Trigonal Ba2NiLi from first principles

Ba2NiLi was modelled from Ba2NiZn (R3m) by replacing Zn by Li.

The DFT code relaxed the cell in r2SCAN, with the DFT code's soft PAW datasets, plane waves to 500 eV, Gaussian smearing of 0.1 eV. A copy was also relaxed with the hybrid HSE06, PBEsol and the machine-learned potential PET-OMat-S.

Computing times, on virtual CPUs of a shared AMD EPYC server
Method | k-points | One run
r2SCAN | 10×10×10 | 2 min on 1 CPU
PBEsol | 10×10×10 | 67 s on 1 CPU
r2SCAN+rVV10 | 10×10×10 | 93 s on 2 CPUs
HSE06 | 8×8×8 | 70 s on 6 CPUs
PET-OMat-S | n/a | under 1 s on 1 CPU
PBEsol+DMFT (w2dynamics) | 8×8×8 | not given
One run is the wall time to compute the 4-atom cell from scratch, at fixed geometry with those k-points, plus any analysis of its bands, orbitals and charges, which differs between methods. DMFT's k-points and times are for primitive cells, which can have fewer atoms, and one run covers its bands and all the iterations of its loop.

The properties listed below are for a state with no moment on Ni. The Fermi velocity is from interpolated bands, which at times puts it 10 to 20% too low. HSE06 tends to make a metal's bands too wide and its moments too large, so a GGA is often nearer to measurement. The density of states is a broadened average over interpolated bands, and can be 20% or more from the value at the Fermi level itself.

The crystal is trigonal (R3m). Its primitive cell in fractional coordinates:
a, b, c = 4.536, 4.536, 8.783 Å; α, β, γ = 90°, 104.97°, 120°
Ni 0.1647 0.5823 0.747
Li 0.4975 0.2488 0.7463
Ba 0.9982 0.9991 0.9973
Ba 0.6634 0.8317 0.4951

Property | r2SCAN | HSE06 | PBEsol | PET-OMat-S
Formation energy (eV/atom) | 0.125 | 0.078 | 0.092 | 0.044
Volume per atom (Å³) | 37.35 | 37.71 | 34.15 | 36.56
Bulk modulus (GPa) | n/a | n/a | 13 | n/a
Density of states at E_F (states/eV per atom) | 0.99 | 0.92 | 1.03 | n/a
Shear modulus (GPa) | n/a | n/a | 6 | n/a
Debye temperature from elasticity (K) | n/a | n/a | 124 | n/a
Highest phonon at Γ (cm⁻¹) | 313 | 304 | 340 | 316
Mean Fermi velocity (10⁵ m/s) | 2.7 | 2.8 | 2.4 | n/a

It has no band gap in r2SCAN, and the states at the Fermi level are mainly Ba s and Ba d. It has none in HSE06 either. Dynamical mean-field theory (PBEsol+DMFT in w2dynamics; U = 8.5 eV and J = 0.93 eV on Ni d) describes the paramagnet at 600 K. Such results depend on U and J. The paramagnet is a Fermi liquid. It has a mass enhancement of 1.1 and no large unscreened d moment.

At 0 K, r2SCAN finds no imaginary vibration at the zone centre, though PET-OMat-S finds almost no stiffness against one strain. In r2SCAN it is unstable against its elements.